Relaxed structures: Pt2CuZn

In Pt2CuZn, every Zn atom was replaced by Ga, In or Au. Each began in the structure of Pt2CuZn, and the atoms and the lattice relaxed within its symmetry.

Pt2CuZn (I4/mmm), relaxed in r2SCAN+SOC:
{"group": "I4/mmm", "cell": {"a": 3.962, "c": 7.018}, "sites": [["Cu", "2a", 0, 0, 0], ["Pt", "4d", 0, 0.5, 0.25], ["Zn", "2b", 0, 0, 0.5]]}

Pt2CuAu (I4/mmm), relaxed in PBEsol (doubtful: two programs disagree under PBEsol):
{"group": "I4/mmm", "cell": {"a": 3.875, "c": 7.842}, "sites": [["Au", "2b", 0, 0, 0.5], ["Cu", "2a", 0, 0, 0], ["Pt", "4d", 0, 0.5, 0.25]]}

Pt2CuAu (I4/mmm), relaxed in r2SCAN+SOC:
{"group": "I4/mmm", "cell": {"a": 3.889, "c": 7.914}, "sites": [["Au", "2b", 0, 0, 0.5], ["Cu", "2a", 0, 0, 0], ["Pt", "4d", 0, 0.5, 0.25]]}

Pt2CuAu (I4/mmm), held on the lattice of Pt2CuZn, relaxed in r2SCAN:
{"group": "I4/mmm", "cell": {"a": 3.974, "c": 6.987}, "sites": [["Au", "2b", 0, 0, 0.5], ["Cu", "2a", 0, 0, 0], ["Pt", "4d", 0, 0.5, 0.25]]}

Pt2CuAu (I4/mmm), held on the lattice of Pt2CuZn, relaxed in PBEsol:
{"group": "I4/mmm", "cell": {"a": 3.951, "c": 6.963}, "sites": [["Au", "2b", 0, 0, 0.5], ["Cu", "2a", 0, 0, 0], ["Pt", "4d", 0, 0.5, 0.25]]}

Pt2CuAu (I4/mmm), held on the lattice of Pt2CuZn, relaxed in r2SCAN+SOC:
{"group": "I4/mmm", "cell": {"a": 3.962, "c": 7.018}, "sites": [["Au", "2b", 0, 0, 0.5], ["Cu", "2a", 0, 0, 0], ["Pt", "4d", 0, 0.5, 0.25]]}
